Relaxed structures: BaTiO3

In strained BaTiO3, one O atom in 24 (site 2 of 3) was replaced by N or F. All runs used one cell of 40 atoms, in which the atoms and the lattice normal to the strained plane relaxed.

BaTiO3 (Pmm2), under +0.8% of biaxial strain in the (100) plane, relaxed in PBEsol:
{"group": "Pmm2", "cell": {"a": 3.934, "b": 3.987, "c": 4.077}, "sites": [["Ba", "1d", 0.5, 0.5, 0.5845], ["O", "1a", 0, 0, 0.5496], ["O", "1b", 0, 0.5, 0.0643], ["O", "1c", 0.5, 0, 0.061], ["Ti", "1a", 0, 0, 0.1006]]}

N substituting for O (site 2 of 3) in BaTiO3 (Pmm2), under +0.8% of biaxial strain in the (100) plane, 1 in 24, spin-polarized, relaxed in PBEsol:
{"group": "Fmm2", "cell": {"a": 15.798, "b": 15.948, "c": 8.154}, "sites": [["Ba", "8c", 0, 0.1241, 0.0859], ["Ba", "8c", 0, 0.1245, 0.5813], ["Ba", "16e", 0.2498, 0.1248, 0.0827], ["N", "4a", 0, 0, 0.8437], ["O", "4a", 0, 0, 0.3453], ["O", "8b", 0.25, 0.25, 0.3442], ["O", "8c", 0, 0.2491, 0.8443], ["O", "8d", 0.1266, 0, 0.1031], ["O", "8d", 0.1275, 0, 0.5961], ["O", "8d", 0.2479, 0, 0.3456], ["O", "16e", 0.1238, 0.1235, 0.8425], ["O", "16e", 0.1245, 0.1264, 0.3428], ["O", "16e", 0.1248, 0.25, 0.1003], ["Ti", "8d", 0.1257, 0, 0.8228], ["Ti", "8d", 0.1258, 0, 0.3268], ["Ti", "16e", 0.1246, 0.2489, 0.3244]]}

F substituting for O (site 2 of 3) in BaTiO3 (Pmm2), under +0.8% of biaxial strain in the (100) plane, 1 in 24, relaxed in PBEsol:
{"group": "Fmm2", "cell": {"a": 15.872, "b": 15.948, "c": 8.154}, "sites": [["Ba", "8c", 0, 0.1257, 0.5847], ["Ba", "8c", 0, 0.1269, 0.0847], ["Ba", "16e", 0.25, 0.127, 0.5836], ["F", "4a", 0, 0, 0.844], ["O", "4a", 0, 0, 0.3416], ["O", "8b", 0.25, 0.25, 0.3425], ["O", "8c", 0, 0.2499, 0.8429], ["O", "8d", 0.1242, 0, 0.0966], ["O", "8d", 0.1248, 0, 0.6005], ["O", "8d", 0.2489, 0, 0.341], ["O", "16e", 0.1245, 0.1233, 0.8438], ["O", "16e", 0.1246, 0.125, 0.3422], ["O", "16e", 0.1248, 0.2497, 0.599], ["Ti", "8d", 0.122, 0, 0.3252], ["Ti", "8d", 0.1353, 0, 0.8275], ["Ti", "16e", 0.1248, 0.2494, 0.3272]]}
